Triclinic Ga6N2P2BiSb from first principles

This crystal was modelled from Ga3NPSb (Cm; itself made from GaP by substitution) by replacing 50% of the Sb by Bi in an ordered pattern.

Method
The DFT code relaxed the cell in PBEsol, with the DFT code's soft PAW datasets, plane waves to 420 eV, Gaussian smearing of 0.1 eV. A copy was also relaxed with the hybrid HSE06 and the machine-learned potential PET-OMat-S.

Computing times, on virtual CPUs of a shared Intel Xeon server
Method | k-points | One run
PBEsol | 5×6×5 | 2.6 min on 2 CPUs
r2SCAN | 5×6×5 | 2.9 min on 2 CPUs
HSE06 | 5×6×5 | 2.1 min on 12 CPUs
PET-OMat-S | n/a | under 1 s on 1 CPU
One run is the wall time to compute the 12-atom cell from scratch, at fixed geometry with those k-points, plus any analysis of its bands, orbitals and charges, which differs between methods.

PBEsol: This metal's shear constants change too much with the k-mesh or smearing to give. The formation energy's elemental references include orthorhombic P. HSE06 tends to make a metal's bands too wide and its moments too large, so a GGA is often nearer to measurement. The density of states is a broadened average over interpolated bands, and can be 20% or more from the value at the Fermi level itself.

Properties
Property | Method and value
Formation energy (eV/atom) | PBEsol gives −0.106, HSE06 gives −0.121, PET-OMat-S gives −0.099
Volume per atom (Å³) | PBEsol gives 19.23, HSE06 gives 19.44, PET-OMat-S gives 20.00
Bulk modulus (GPa) | PBEsol gives 81, PET-OMat-S gives 73
Density of states within 0.4 eV of E_F (states/eV per atom) | PBEsol gives 0.18, HSE06 gives 0.10

It has no band gap in PBEsol. It has none in HSE06 either.

Stability
At 0 K, PBEsol finds no imaginary vibration at the zone centre. Its PBEsol energy of mixing from Ga3NPSb and Ga3NPBi in the Cm structure is +4 meV/atom.

Structure
Triclinic, P1 (No. 1), with a = 6.577 Å, b = 6.579 Å, c = 6.589 Å, α = 60.2°, β = 79.7°, γ = 68.9°
N (0.124, 0.630, 0.992), (0.625, 0.131, 0.987)
P (0.621, 0.783, 0.680), (0.123, 0.283, 0.681)
Ga (0.963, 0.980, 0.965), (0.463, 0.480, 0.970), (0.999, 0.627, 0.746), (0.503, 0.138, 0.732), (0.039, 0.399, 0.295), (0.548, 0.891, 0.291)
Bi (0.120, 0.953, 0.333)
Sb (0.622, 0.456, 0.327)